Computed properties of In2GaAl2N5 (Imm2)

The starting structure is that of AlN (F-43m), with 2/5 of the Al replaced by In and 1/5 of the Al replaced by Ga in one ordered arrangement.

Method
Structure relaxed by PBEsol in the program Quantum ESPRESSO. Also run on that structure: r2SCAN (VASP) and AM05 (VASP). Relaxed separately: the machine-learned potential PET-OMat-S.

Computing times, on virtual CPUs of a shared server
Method | k-points | One run
PBEsol (Quantum ESPRESSO) | 8×8×8 | 2.9 min on 8 CPUs
AM05 (VASP) | 8×8×8 | not given
r2SCAN (VASP) | 8×8×8 | not given
PET-OMat-S | n/a | under 1 s on 1 CPU
One run is the wall time to compute the 10-atom cell from scratch, at fixed geometry with those k-points, plus any analysis of its bands, orbitals and charges, which differs between methods.

Structure
Orthorhombic, Imm2 (No. 44), with a = 3.265 Å, b = 16.585 Å, c = 4.597 Å
N 4d (0, 0.4096, 0.279), 2a (0, 0, 0.254), 4d (0, 0.1895, 0.211)
Al 4d (0, 0.0926, 0.002)
Ga 2b (0, 1/2, 0.003)
In 4d (0, 0.3049, 0.005)

Al has 4 N at 1.88 to 1.93 Å; In has 4 N at 2.12 to 2.14 Å; Ga has 4 N at 1.96 to 1.99 Å.

Stability
At 0 K, PET-OMat-S finds no imaginary vibration in a supercell of 80 atoms.

Properties
Property | Method and value
Band gap (eV) | PBEsol gives 0.97, r2SCAN gives 1.44, AM05 gives 1.05
Formation energy (eV/atom) | PBEsol gives −0.678, PET-OMat-S gives −0.612
Volume per atom (Å³) | PBEsol gives 12.44, PET-OMat-S gives 12.84
Bulk modulus (GPa) | PET-OMat-S gives 151
Harmonic-mean electron mass (m_e) | AM05 gives 0.164

In PBEsol the gap is nearly direct; the valence edge is mainly N p; the conduction edge is mainly N s and In s.